Relaxed structures: ScCr2AlO6

A uniaxial stress strained ScCr2AlO6 along [0001]. Positive strain is tensile. The atoms and the rest of the lattice relaxed, so that the only stress is the imposed one.

ScCr2AlO6 (R3), spin-polarized, relaxed in LDA+U (our DFT code):
{"group": "R3", "cell": {"a": 4.968, "c": 13.418}, "sites": [["Al", "3a", 0, 0, 0.4921], ["Cr", "3a", 0, 0, 0.2909], ["Cr", "3a", 0, 0, 0.795], ["O", "9b", 0.0155, 0.7175, 0.394], ["O", "9b", 0.0236, 0.348, 0.5546], ["Sc", "3a", 0, 0, 0.0003]]}

ScCr2AlO6 (R3), -0.8% uniaxial strain along [0001], spin-polarized, relaxed in PBEsol (VASP):
{"group": "R3", "cell": {"a": 5.012, "c": 13.437}, "sites": [["Al", "3a", 0, 0, 0.4922], ["Cr", "3a", 0, 0, 0.2907], ["Cr", "3a", 0, 0, 0.7949], ["O", "9b", 0.0187, 0.719, 0.3941], ["O", "9b", 0.0219, 0.3483, 0.5545], ["Sc", "3a", 0, 0, 0.0007]]}

ScCr2AlO6 (R3), -0.8% uniaxial strain along [0001], spin-polarized, relaxed in LDA+U (our DFT code):
{"group": "R3", "cell": {"a": 4.979, "c": 13.31}, "sites": [["Al", "3a", 0, 0, 0.4925], ["Cr", "3a", 0, 0, 0.2905], ["Cr", "3a", 0, 0, 0.7946], ["O", "9b", 0.0157, 0.718, 0.3939], ["O", "9b", 0.024, 0.3484, 0.5546], ["Sc", "3a", 0, 0, 0.001]]}

ScCr2AlO6 (R3), -0.8% uniaxial strain along [0001], spin-polarized, relaxed in r2SCAN (our DFT code):
{"group": "R3", "cell": {"a": 5.026, "c": 13.479}, "sites": [["Al", "3a", 0, 0, 0.4921], ["Cr", "3a", 0, 0, 0.2907], ["Cr", "3a", 0, 0, 0.795], ["O", "9b", 0.0165, 0.7181, 0.394], ["O", "9b", 0.0226, 0.3468, 0.5544], ["Sc", "3a", 0, 0, 0.0008]]}

ScCr2AlO6 (R3), +0.8% uniaxial strain along [0001], spin-polarized, relaxed in PBEsol (VASP):
{"group": "R3", "cell": {"a": 4.989, "c": 13.654}, "sites": [["Al", "3a", 0, 0, 0.5085], ["Cr", "3a", 0, 0, 0.2044], ["Cr", "3a", 0, 0, 0.7086], ["O", "9b", 0.0068, 0.319, 0.1123], ["O", "9b", 0.0514, 0.6849, 0.2723], ["Sc", "3a", 0, 0, 0.0007]]}

ScCr2AlO6 (R3), +0.8% uniaxial strain along [0001], spin-polarized, relaxed in LDA+U (our DFT code):
{"group": "R3", "cell": {"a": 4.956, "c": 13.524}, "sites": [["Al", "3a", 0, 0, 0.4918], ["Cr", "3a", 0, 0, 0.2913], ["Cr", "3a", 0, 0, 0.7953], ["O", "9b", 0.0152, 0.717, 0.3941], ["O", "9b", 0.0232, 0.3477, 0.5546], ["Sc", "3a", 0, 0, 0.9996]]}

ScCr2AlO6 (R3), +0.8% uniaxial strain along [0001], spin-polarized, relaxed in r2SCAN (our DFT code):
{"group": "R3", "cell": {"a": 5.004, "c": 13.696}, "sites": [["Al", "3a", 0, 0, 0.5085], ["Cr", "3a", 0, 0, 0.2043], ["Cr", "3a", 0, 0, 0.7086], ["O", "9b", 0.009, 0.3205, 0.1123], ["O", "9b", 0.0505, 0.6827, 0.2724], ["Sc", "3a", 0, 0, 0.0004]]}

ScCr2AlO6 (R3), +1.6% uniaxial strain along [0001], spin-polarized, relaxed in PBEsol (VASP):
{"group": "R3", "cell": {"a": 4.978, "c": 13.762}, "sites": [["Al", "3a", 0, 0, 0.4911], ["Cr", "3a", 0, 0, 0.2918], ["Cr", "3a", 0, 0, 0.7959], ["O", "9b", 0.0181, 0.7175, 0.3945], ["O", "9b", 0.0207, 0.3474, 0.5544], ["Sc", "3a", 0, 0, 0.9986]]}

ScCr2AlO6 (R3), +1.6% uniaxial strain along [0001], spin-polarized, relaxed in LDA+U (our DFT code):
{"group": "R3", "cell": {"a": 4.945, "c": 13.632}, "sites": [["Al", "3a", 0, 0, 0.4915], ["Cr", "3a", 0, 0, 0.2916], ["Cr", "3a", 0, 0, 0.7957], ["O", "9b", 0.015, 0.7165, 0.3943], ["O", "9b", 0.0229, 0.3474, 0.5545], ["Sc", "3a", 0, 0, 0.9989]]}

ScCr2AlO6 (R3), +1.6% uniaxial strain along [0001], spin-polarized, relaxed in r2SCAN (our DFT code):
{"group": "R3", "cell": {"a": 4.994, "c": 13.805}, "sites": [["Al", "3a", 0, 0, 0.5089], ["Cr", "3a", 0, 0, 0.204], ["Cr", "3a", 0, 0, 0.7083], ["O", "9b", 0.0089, 0.3207, 0.1123], ["O", "9b", 0.05, 0.6825, 0.2723], ["Sc", "3a", 0, 0, 0.001]]}

ScCr2AlO6 (R3), +1.6% uniaxial strain along [0001], other dimensions held, spin-polarized, relaxed in PBEsol (VASP):
{"group": "R3", "cell": {"a": 5.001, "c": 13.762}, "sites": [["Al", "3a", 0, 0, 0.5088], ["Cr", "3a", 0, 0, 0.2042], ["Cr", "3a", 0, 0, 0.7083], ["O", "9b", 0.0067, 0.3188, 0.1123], ["O", "9b", 0.051, 0.6845, 0.2722], ["Sc", "3a", 0, 0, 0.0011]]}

ScCr2AlO6 (R3), +1.6% uniaxial strain along [0001], other dimensions held, spin-polarized, relaxed in LDA+U (our DFT code):
{"group": "R3", "cell": {"a": 4.968, "c": 13.632}, "sites": [["Al", "3a", 0, 0, 0.4916], ["Cr", "3a", 0, 0, 0.2916], ["Cr", "3a", 0, 0, 0.7955], ["O", "9b", 0.0147, 0.7166, 0.3942], ["O", "9b", 0.0234, 0.3479, 0.5545], ["Sc", "3a", 0, 0, 0.9991]]}

ScCr2AlO6 (R3), +1.6% uniaxial strain along [0001], other dimensions held, spin-polarized, relaxed in r2SCAN (our DFT code):
{"group": "R3", "cell": {"a": 5.015, "c": 13.805}, "sites": [["Al", "3a", 0, 0, 0.4913], ["Cr", "3a", 0, 0, 0.2917], ["Cr", "3a", 0, 0, 0.7959], ["O", "9b", 0.0156, 0.7169, 0.3944], ["O", "9b", 0.022, 0.3463, 0.5543], ["Sc", "3a", 0, 0, 0.9992]]}
